Relaxed structures: Sr2PbO4

In Sr2PbO4, every Sr atom was replaced by Ca or Ba. Each began in the structure of Sr2PbO4, and the atoms and the lattice relaxed within its symmetry.

Sr2PbO4 (Pbam), relaxed in PBEsol (VASP):
{"group": "Pbam", "cell": {"a": 6.151, "b": 10.087, "c": 3.508}, "sites": [["O", "4g", 0.1336, 0.8053, 0], ["O", "4h", 0.226, 0.0512, 0.5], ["Pb", "2a", 0, 0, 0], ["Sr", "4h", 0.075, 0.3189, 0.5]]}

Sr2PbO4 (Pbam), relaxed in r2SCAN+D3(BJ) (VASP):
{"group": "Pbam", "cell": {"a": 6.163, "b": 10.096, "c": 3.51}, "sites": [["O", "4g", 0.1331, 0.8066, 0], ["O", "4h", 0.225, 0.0512, 0.5], ["Pb", "2a", 0, 0, 0], ["Sr", "4h", 0.0745, 0.3192, 0.5]]}

Sr2PbO4 (Pbam), relaxed in RPBE (SIESTA):
{"group": "Pbam", "cell": {"a": 6.333, "b": 10.376, "c": 3.624}, "sites": [["O", "4g", 0.1335, 0.8038, 0], ["O", "4h", 0.2284, 0.0501, 0.5], ["Pb", "2a", 0, 0, 0], ["Sr", "4h", 0.078, 0.3177, 0.5]]}

Ca2PbO4 (Pbam), relaxed in PBEsol (VASP):
{"group": "Pbam", "cell": {"a": 5.824, "b": 9.75, "c": 3.382}, "sites": [["Ca", "4h", 0.0729, 0.3182, 0.5], ["O", "4g", 0.1404, 0.7978, 0], ["O", "4h", 0.2412, 0.0479, 0.5], ["Pb", "2a", 0, 0, 0]]}

Ca2PbO4 (Pbam), relaxed in r2SCAN+D3(BJ) (VASP):
{"group": "Pbam", "cell": {"a": 5.833, "b": 9.74, "c": 3.387}, "sites": [["Ca", "4h", 0.073, 0.3183, 0.5], ["O", "4g", 0.1399, 0.7987, 0], ["O", "4h", 0.2398, 0.0482, 0.5], ["Pb", "2a", 0, 0, 0]]}

Ca2PbO4 (Pbam), relaxed in RPBE (SIESTA):
{"group": "Pbam", "cell": {"a": 5.986, "b": 10.046, "c": 3.481}, "sites": [["Ca", "4h", 0.0741, 0.318, 0.5], ["O", "4g", 0.1405, 0.7972, 0], ["O", "4h", 0.2432, 0.0465, 0.5], ["Pb", "2a", 0, 0, 0]]}

Ba2PbO4 (Pbam), relaxed in r2SCAN+D3(BJ) (VASP):
{"group": "Pbam", "cell": {"a": 6.516, "b": 10.597, "c": 3.591}, "sites": [["Ba", "4h", 0.0684, 0.3225, 0.5], ["O", "4g", 0.1282, 0.8157, 0], ["O", "4h", 0.2098, 0.0528, 0.5], ["Pb", "2a", 0, 0, 0]]}

Ba2PbO4 (Pbam), relaxed in RPBE (SIESTA):
{"group": "Pbam", "cell": {"a": 6.702, "b": 10.858, "c": 3.743}, "sites": [["Ba", "4h", 0.0761, 0.3199, 0.5], ["O", "4g", 0.1277, 0.8118, 0], ["O", "4h", 0.2144, 0.0517, 0.5], ["Pb", "2a", 0, 0, 0]]}

Ba2PbO4 (Pbam), held on the lattice of Sr2PbO4, relaxed in PBEsol (VASP):
{"group": "Pbam", "cell": {"a": 6.151, "b": 10.087, "c": 3.508}, "sites": [["Ba", "4h", 0.068, 0.3261, 0.5], ["O", "4g", 0.1313, 0.8094, 0], ["O", "4h", 0.2104, 0.0557, 0.5], ["Pb", "2a", 0, 0, 0]]}

Ba2PbO4 (Pbam), held on the lattice of Sr2PbO4, relaxed in r2SCAN+D3(BJ) (VASP):
{"group": "Pbam", "cell": {"a": 6.163, "b": 10.096, "c": 3.51}, "sites": [["Ba", "4h", 0.0667, 0.3266, 0.5], ["O", "4g", 0.1316, 0.8109, 0], ["O", "4h", 0.2083, 0.0558, 0.5], ["Pb", "2a", 0, 0, 0]]}

Ba2PbO4 (Pbam), held on the lattice of Sr2PbO4, relaxed in RPBE (SIESTA):
{"group": "Pbam", "cell": {"a": 6.333, "b": 10.376, "c": 3.624}, "sites": [["Ba", "4h", 0.0704, 0.324, 0.5], ["O", "4g", 0.1319, 0.8089, 0], ["O", "4h", 0.2143, 0.0541, 0.5], ["Pb", "2a", 0, 0, 0]]}
